Computed properties of Pd2NCl (P-6m2)

This crystal was modelled from Cu2NI (P-6m2; itself made from CuS by substitution) by replacing I by Cl, then replacing Cu by Pd.

How was it computed?
We optimised the atoms and lattice with plane-wave rev-vdW-DF2 in VASP, keeping the symmetry.

Computing times, on virtual CPUs of a shared Intel Xeon server
Method | k-points | One run
rev-vdW-DF2 (VASP) | 11×11×2 | 3.3 min on 12 CPUs
r2SCAN (VASP) | 11×11×2 | 32 min on 2 CPUs
One run is the wall time to compute the 12-atom cell from scratch, at fixed geometry with those k-points, plus any analysis of its bands, orbitals and charges, which differs between methods.

A machine-learned potential finds that this structure, once disturbed, distorts and gains at least 265 meV per atom. The density of states is a broadened average over interpolated bands, and can be 20% or more from the value at the Fermi level itself.

Where are the atoms?
The crystal is hexagonal (P-6m2). Its primitive cell in extended XYZ format, in Å:
12
Lattice="3.607 0 0 -1.8035 3.1237 0 0 0 19.0475" pbc="T T T"
N 0 0 3.159
N 0 0 15.889
N 1.803 1.041 9.524
Pd 0 2.083 3.322
Pd 1.803 1.041 11.468
Pd 1.803 1.041 7.579
Pd 0 2.083 15.726
Pd 1.803 1.041 0
Pd 0 2.083 9.524
Cl 0 0 12.989
Cl 0 0 6.059
Cl 0 2.083 0

What is known of its stability?
In rev-vdW-DF2 it is unstable against its elements.

What does the calculation predict?
Property | rev-vdW-DF2
Formation energy (eV/atom) | 0.671
Volume per atom (Å³) | 17.88
Density of states within 0.4 eV of E_F (states/eV per atom) | 0.88

It has no band gap in rev-vdW-DF2, and the states at the Fermi level are mainly Pd d and N p.